Relaxed structures: SiO2

In SiO2, every Si atom was replaced by C or Ge. Each began in the structure of SiO2, and the atoms and the lattice relaxed within its symmetry.

SiO2 (P43212), relaxed in PBE (VASP):
{"group": "P4_32_12", "cell": {"a": 5.092, "c": 7.111}, "sites": [["O", "8b", 0.092, 0.7585, 0.5767], ["Si", "4a", 0.2066, 0.2066, 0]]}

CO2 (P43212), relaxed in PBE (VASP):
{"group": "P4_32_12", "cell": {"a": 4.075, "c": 5.659}, "sites": [["C", "4a", 0.1898, 0.1898, 0], ["O", "8b", 0.1544, 0.7712, 0.5417]]}

GeO2 (P43212), relaxed in PBE (VASP):
{"group": "P4_32_12", "cell": {"a": 5.092, "c": 7.3}, "sites": [["Ge", "4a", 0.1816, 0.1816, 0], ["O", "8b", 0.1565, 0.7721, 0.5457]]}
